Orthorhombic TaTiIr10 from first principles

TaTiIr10 was derived from TiIr5 (Cmmm) by making a 1 + 1 superlattice of Ti and Ta (100) planes.

VASP relaxed the cell in r2SCAN, with PBE PAW potentials (Ti_sv, Ta_pv, Ir), a 450 eV cutoff, Gaussian smearing of 0.1 eV. That geometry also served for LDA (VASP). A copy was also relaxed with PBEsol (GPAW) and the machine-learned potential SevenNet-0.

Computing times, on virtual CPUs of a shared Intel Xeon server
Method | k-points | One run
r2SCAN (VASP) | 8×8×3 | not given
r2SCAN (GPAW) | 8×8×3 | 5.7 min on 8 CPUs
PBEsol (GPAW) | 8×8×3 | 2.2 min on 8 CPUs
LDA (VASP) | 8×8×3 | not given
r2SCAN-L (VASP) | 8×8×3 | not given
SevenNet-0 | n/a | under 1 s on 1 CPU
One run is the wall time to compute the 12-atom cell from scratch, at fixed geometry with those k-points, plus any analysis of its bands, orbitals and charges, which differs between methods.

The density of states is a broadened average over interpolated bands, and can be 20% or more from the value at the Fermi level itself.

The crystal is orthorhombic (Pmmm). Its primitive cell in fractional coordinates:
a, b, c = 3.869, 3.876, 11.643 Å; α, β, γ = 90°, 90°, 90°
Ta 0 0 0
Ti 0.5 0 0.5
Ir 0 0.5 0.5
Ir 0.5 0.5 0
Ir 0 0 0.3391
Ir 0.5 0 0.8353
Ir 0 0 0.6609
Ir 0.5 0 0.1647
Ir 0 0.5 0.1689
Ir 0.5 0.5 0.6678
Ir 0 0.5 0.8311
Ir 0.5 0.5 0.3322

Property | Method and value
Formation energy (eV/atom) | r2SCAN gives −0.477, PBEsol gives −0.428, SevenNet-0 gives −0.454
Volume per atom (Å³) | r2SCAN gives 14.55, PBEsol gives 14.28, SevenNet-0 gives 14.82
Bulk modulus (GPa) | SevenNet-0 gives 313
Density of states within 0.4 eV of E_F (states/eV per atom) | r2SCAN gives 0.71, PBEsol gives 0.74, LDA gives 0.77

It has no band gap in r2SCAN, and the states at the Fermi level are mainly Ir d.

At 0 K, SevenNet-0 finds it unstable, with imaginary vibration at the zone centre (down to 35i cm⁻¹).